Relaxed structures: NbIr

In NbIr, one Ir atom in 16 was replaced by Cd or Sb. All runs used one cell of 32 atoms, in which the atoms and the lattice relaxed.

Cd substituting for Ir in NbIr (P4/mmm), 1 in 16, relaxed in r2SCAN:
{"group": "I4/mmm", "cell": {"a": 8.103, "c": 15.59}, "sites": [["Cd", "2b", 0, 0, 0.5], ["Ir", "2a", 0, 0, 0], ["Ir", "4c", 0, 0.5, 0], ["Ir", "4d", 0, 0.5, 0.25], ["Ir", "4e", 0, 0, 0.2603], ["Ir", "8f", 0.25, 0.25, 0.25], ["Ir", "8h", 0.2497, 0.2497, 0], ["Nb", "16n", 0, 0.2412, 0.126], ["Nb", "16n", 0, 0.2637, 0.3728]]}

Cd substituting for Ir in NbIr (P4/mmm), 1 in 16, relaxed in PBEsol:
{"group": "I4/mmm", "cell": {"a": 8.034, "c": 15.557}, "sites": [["Cd", "2b", 0, 0, 0.5], ["Ir", "2a", 0, 0, 0], ["Ir", "4c", 0, 0.5, 0], ["Ir", "4d", 0, 0.5, 0.25], ["Ir", "4e", 0, 0, 0.2574], ["Ir", "8f", 0.25, 0.25, 0.25], ["Ir", "8h", 0.2495, 0.2495, 0], ["Nb", "16n", 0, 0.243, 0.1257], ["Nb", "16n", 0, 0.2617, 0.3727]]}

Sb substituting for Ir in NbIr (P4/mmm), 1 in 16, relaxed in r2SCAN:
{"group": "I4/mmm", "cell": {"a": 8.076, "c": 15.721}, "sites": [["Ir", "2a", 0, 0, 0], ["Ir", "4c", 0, 0.5, 0], ["Ir", "4d", 0, 0.5, 0.25], ["Ir", "4e", 0, 0, 0.2565], ["Ir", "8f", 0.25, 0.25, 0.25], ["Ir", "8h", 0.249, 0.249, 0], ["Nb", "16n", 0, 0.2434, 0.1254], ["Nb", "16n", 0, 0.2621, 0.3707], ["Sb", "2b", 0, 0, 0.5]]}

Sb substituting for Ir in NbIr (P4/mmm), 1 in 16, relaxed in PBEsol:
{"group": "I4/mmm", "cell": {"a": 8.016, "c": 15.665}, "sites": [["Ir", "2a", 0, 0, 0], ["Ir", "4c", 0, 0.5, 0], ["Ir", "4d", 0, 0.5, 0.25], ["Ir", "4e", 0, 0, 0.255], ["Ir", "8f", 0.25, 0.25, 0.25], ["Ir", "8h", 0.2486, 0.2486, 0], ["Nb", "16n", 0, 0.2444, 0.1253], ["Nb", "16n", 0, 0.2608, 0.3709], ["Sb", "2b", 0, 0, 0.5]]}
